BaPbTaNbO6 (F-43m)

This crystal was built from Ba2TaNbO6 (Fm-3m) by replacing 50% of the Ba by Sr in an ordered pattern, then replacing Sr by Pb.

Our DFT code relaxed the cell in r2SCAN, with our DFT code's soft PAW datasets, plane waves to 500 eV, Gaussian smearing of 0.1 eV. That geometry also served for the hybrid HISS+SOC (our DFT code). A copy was also relaxed with PBEsol (our DFT code).

Computing times, on virtual CPUs of a shared AMD EPYC server
Method | k-points | One run
r2SCAN (our DFT code) | 7×7×7 | 33 s on 1 CPU
r2SCAN (VASP) | 7×7×7 | not given
PBEsol (our DFT code) | 7×7×7 | 26 s on 1 CPU
rSCAN (VASP) | 7×7×7 | not given
SCAN+rVV10 (VASP) | 7×7×7 | not given
HSE06 (our DFT code) | 7×7×7 | 81 s on 6 CPUs
HISS+SOC (our DFT code) | 7×7×7 | 2.4 min on 16 CPUs
PBEsol+DMFT (w2dynamics) | 12×12×12 | not given
One run is the wall time to compute the 10-atom cell from scratch, at fixed geometry with those k-points, plus any analysis of its bands, orbitals and charges, which differs between methods. DMFT's k-points and times are for primitive cells, which can have fewer atoms, and one run covers its bands and all the iterations of its loop.

HISS+SOC tends to make a metal's bands too wide and its moments too large, so a GGA is often nearer to measurement. HISS is a doubly range-separated hybrid on PBE, with exact exchange only at middle range. The density of states is a broadened average over interpolated bands, and can be 20% or more from the value at the Fermi level itself.

Formation energy (eV/atom): r2SCAN gives −2.668, PBEsol gives −2.532
Volume per atom (Å³): r2SCAN gives 13.57, PBEsol gives 13.36
Bulk modulus (GPa): PBEsol gives 194
Density of states at E_F (states/eV per atom): r2SCAN gives 0.33, PBEsol gives 0.32, HISS+SOC gives 0.41
Shear modulus (GPa): PBEsol gives 63
Debye temperature from elasticity (K): PBEsol gives 375

It has no band gap in r2SCAN, and the states at the Fermi level are mainly Nb d and Ta d. It has none in HSE06 or HISS+SOC either. Dynamical mean-field theory (PBEsol+DMFT in w2dynamics; U = 3.1 eV and J = 0.48 eV on Nb d; a static U of 8 eV on O p) describes the paramagnet at 600 K. Such results depend on U and J, and some true Mott insulators stay metals. The paramagnet is a Fermi liquid. It has a mass enhancement of 1.3 and no large unscreened d moment.

At 0 K, PBEsol finds no imaginary vibration at the zone centre.

The crystal is cubic (F-43m). Its primitive cell in extended XYZ format, in Å:
10
Lattice="0 4.0782 4.0782 4.0782 0 4.0782 4.0782 4.0782 0" pbc="T T T"
O 2.021 4.078 4.078
O 6.135 4.078 4.078
O 4.078 2.021 4.078
O 4.078 6.135 4.078
O 4.078 4.078 2.021
O 4.078 4.078 6.135
Nb 4.078 4.078 4.078
Pb 2.039 2.039 2.039
Ba 6.117 6.117 6.117
Ta 0 0 0